Relaxed structures: Ag8Sb

Films of Ag8Sb were cut with (100) or (110) faces. Each has the bulk's composition, and bare surfaces. The in-plane lattice was held at the bulk's, and all atoms relaxed.

Ag8Sb (I4/mmm), relaxed in PBEsol:
{"group": "I4/mmm", "cell": {"a": 8.696, "c": 4.162}, "sites": [["Ag", "8h", 0.1702, 0.1702, 0.5], ["Ag", "8i", 0, 0.3372, 0], ["Sb", "2a", 0, 0, 0]]}

The (100) surface of Ag8Sb (I4/mmm), 8.7 Å film, relaxed in r2SCAN:
18
Lattice="8.7838 0 0 0 4.2419 0 0 0 20.3087" pbc="T T F"
Ag 2.777 0 6.598
Ag 6.007 0 6.598
Ag 0 0 6.736
Sb 4.392 2.121 7.45
Ag 1.428 2.121 7.997
Ag 7.356 2.121 7.997
Ag 2.92 0 9.467
Ag 5.864 0 9.467
Ag 0 0 9.567
Ag 4.392 2.121 10.741
Ag 1.472 2.121 10.842
Ag 7.312 2.121 10.842
Ag 2.964 0 12.312
Ag 5.82 0 12.312
Sb 0 0 12.859
Ag 4.392 2.121 13.573
Ag 1.615 2.121 13.711
Ag 7.169 2.121 13.711

The (100) surface of Ag8Sb (I4/mmm), 8.7 Å film, relaxed in PBEsol:
18
Lattice="8.6962 0 0 0 4.1615 0 0 0 20.3087" pbc="T T F"
Ag 2.769 0 6.639
Ag 5.927 0 6.639
Ag 0 0 6.742
Sb 4.348 2.081 7.614
Ag 1.413 2.081 8.006
Ag 7.283 2.081 8.006
Ag 0 0 9.546
Ag 2.895 0 9.478
Ag 5.802 0 9.478
Ag 1.453 2.081 10.831
Ag 4.348 2.081 10.763
Ag 7.243 2.081 10.831
Ag 2.935 0 12.303
Ag 5.761 0 12.303
Sb 0 0 12.695
Ag 4.348 2.081 13.566
Ag 1.579 2.081 13.67
Ag 7.117 2.081 13.67

The (110) surface of Ag8Sb (I4/mmm), 12.3 Å film, relaxed in r2SCAN:
18
Lattice="6.5632 -0.018 0 -1.3598 4.0181 0 0 0 23.3361" pbc="T T F"
Ag 0 0 6.535
Ag 3.843 1.301 6.535
Ag 1.36 2.699 6.535
Sb -0.68 2.009 8.504
Ag 2.004 0.678 8.607
Ag 3.2 3.322 8.607
Ag 0 0 10.675
Ag 3.908 1.322 10.664
Ag 1.296 2.678 10.664
Ag 1.976 0.669 12.673
Ag -0.68 2.009 12.661
Ag 3.228 3.331 12.673
Ag 3.88 1.313 14.729
Ag 1.324 2.687 14.729
Sb 0 0 14.832
Ag 2.04 0.69 16.801
Ag -0.68 2.009 16.801
Ag 3.164 3.31 16.801

The (110) surface of Ag8Sb (I4/mmm), 12.3 Å film, relaxed in PBEsol:
18
Lattice="6.4917 0.0002 0 -1.334 3.9419 0 0 0 23.3361" pbc="T T F"
Ag 0 0 6.574
Ag 3.824 1.294 6.594
Ag 1.333 2.648 6.594
Ag 1.981 0.67 8.635
Sb -0.667 1.971 8.554
Ag 3.177 3.272 8.635
Ag 0 0 10.678
Ag 3.872 1.31 10.672
Ag 1.286 2.632 10.672
Ag 1.953 0.661 12.664
Ag -0.667 1.971 12.658
Ag 3.205 3.281 12.664
Ag 3.844 1.301 14.701
Ag 1.314 2.641 14.701
Sb 0 0 14.783
Ag 2 0.677 16.742
Ag 3.157 3.265 16.742
Ag -0.667 1.971 16.763
